Relaxed structures: MgZn2S3

In MgZn2S3, one S atom in 18 (next to 4 Zn) was replaced by P, As or Br. All runs used one cell of 36 atoms, in which the atoms and the lattice relaxed.

P substituting for S (next to 4 Zn) in MgZn2S3 (P31m), 1 in 18, spin-polarized, relaxed in r2SCAN (VASP):
{"group": "R3m", "cell": {"a": 11.596, "c": 19.104}, "sites": [["Mg", "18c", 0.0005, 0.3317, 0.1665], ["P", "3a", 0, 0, 0.2885], ["S", "3a", 0, 0, 0.6241], ["S", "3a", 0, 0, 0.9557], ["S", "9b", 0.1075, 0.2149, 0.1208], ["S", "9b", 0.1079, 0.2157, 0.7895], ["S", "9b", 0.1081, 0.2163, 0.4579], ["S", "18c", 0, 0.3342, 0.9617], ["Zn", "3a", 0, 0, 0.168], ["Zn", "3a", 0, 0, 0.5008], ["Zn", "3a", 0, 0, 0.8327], ["Zn", "9b", 0.1082, 0.2164, 0.3356], ["Zn", "9b", 0.1098, 0.2196, 0.9991], ["Zn", "9b", 0.1099, 0.2198, 0.6673]]}

P substituting for S (next to 4 Zn) in MgZn2S3 (P31m), 1 in 18, spin-polarized, relaxed in PBEsol (VASP):
{"group": "R3m", "cell": {"a": 11.544, "c": 19.037}, "sites": [["Mg", "18c", 0.0007, 0.3317, 0.1667], ["P", "3a", 0, 0, 0.2885], ["S", "3a", 0, 0, 0.6239], ["S", "3a", 0, 0, 0.9557], ["S", "9b", 0.1069, 0.2139, 0.1203], ["S", "9b", 0.1074, 0.2148, 0.7893], ["S", "9b", 0.1077, 0.2155, 0.4574], ["S", "18c", 0.001, 0.3336, 0.2957], ["Zn", "3a", 0, 0, 0.168], ["Zn", "3a", 0, 0, 0.5007], ["Zn", "3a", 0, 0, 0.8331], ["Zn", "9b", 0.108, 0.216, 0.3352], ["Zn", "9b", 0.1099, 0.2198, 0.6673], ["Zn", "9b", 0.1101, 0.2201, 0.999]]}

As substituting for S (next to 4 Zn) in MgZn2S3 (P31m), 1 in 18, spin-polarized, relaxed in r2SCAN (VASP):
{"group": "R3m", "cell": {"a": 11.62, "c": 19.151}, "sites": [["As", "3a", 0, 0, 0.2874], ["Mg", "18c", 0.0003, 0.3312, 0.1667], ["S", "3a", 0, 0, 0.6245], ["S", "3a", 0, 0, 0.9559], ["S", "9b", 0.1078, 0.2157, 0.7898], ["S", "9b", 0.1083, 0.2167, 0.1196], ["S", "9b", 0.1084, 0.2168, 0.4591], ["S", "18c", 0.0013, 0.3343, 0.295], ["Zn", "3a", 0, 0, 0.1626], ["Zn", "3a", 0, 0, 0.501], ["Zn", "3a", 0, 0, 0.8332], ["Zn", "9b", 0.1099, 0.2197, 0.6675], ["Zn", "9b", 0.1103, 0.5551, 0.0041], ["Zn", "9b", 0.1105, 0.2209, 0.9983]]}

As substituting for S (next to 4 Zn) in MgZn2S3 (P31m), 1 in 18, spin-polarized, relaxed in PBEsol (VASP):
{"group": "R3m", "cell": {"a": 11.57, "c": 19.092}, "sites": [["As", "3a", 0, 0, 0.2879], ["Mg", "18c", 0.0003, 0.331, 0.1669], ["S", "3a", 0, 0, 0.624], ["S", "3a", 0, 0, 0.9555], ["S", "9b", 0.1074, 0.2148, 0.7893], ["S", "9b", 0.1077, 0.2154, 0.1193], ["S", "9b", 0.1081, 0.2162, 0.4587], ["S", "18c", 0.0011, 0.3343, 0.2956], ["Zn", "3a", 0, 0, 0.1634], ["Zn", "3a", 0, 0, 0.5007], ["Zn", "3a", 0, 0, 0.8331], ["Zn", "9b", 0.1098, 0.2196, 0.6674], ["Zn", "9b", 0.1101, 0.555, 0.0039], ["Zn", "9b", 0.1102, 0.2203, 0.9984]]}

Br substituting for S (next to 4 Zn) in MgZn2S3 (P31m), 1 in 18, relaxed in r2SCAN (VASP):
{"group": "R3m", "cell": {"a": 11.742, "c": 19.036}, "sites": [["Br", "3a", 0, 0, 0.291], ["Mg", "18c", 0.0004, 0.3326, 0.8331], ["S", "3a", 0, 0, 0.6239], ["S", "3a", 0, 0, 0.9579], ["S", "9b", 0.1073, 0.2145, 0.7904], ["S", "9b", 0.1081, 0.2163, 0.4579], ["S", "9b", 0.109, 0.2181, 0.1225], ["S", "18c", 0.0001, 0.3364, 0.2953], ["Zn", "3a", 0, 0, 0.1517], ["Zn", "3a", 0, 0, 0.4996], ["Zn", "3a", 0, 0, 0.834], ["Zn", "9b", 0.0846, 0.5423, 0.0046], ["Zn", "9b", 0.1092, 0.2183, 0.6668], ["Zn", "9b", 0.1101, 0.2201, 0.9985]]}

Br substituting for S (next to 4 Zn) in MgZn2S3 (P31m), 1 in 18, relaxed in PBEsol (VASP):
{"group": "R3m", "cell": {"a": 11.694, "c": 18.959}, "sites": [["Br", "3a", 0, 0, 0.2911], ["Mg", "18c", 0.0005, 0.3325, 0.833], ["S", "3a", 0, 0, 0.6238], ["S", "3a", 0, 0, 0.9576], ["S", "9b", 0.1068, 0.2135, 0.7899], ["S", "9b", 0.1076, 0.2151, 0.4577], ["S", "9b", 0.1086, 0.2172, 0.1222], ["S", "18c", 0, 0.3364, 0.2958], ["Zn", "3a", 0, 0, 0.1528], ["Zn", "3a", 0, 0, 0.5], ["Zn", "3a", 0, 0, 0.8338], ["Zn", "9b", 0.086, 0.543, 0.0044], ["Zn", "9b", 0.1092, 0.2183, 0.6667], ["Zn", "9b", 0.1099, 0.2199, 0.9985]]}
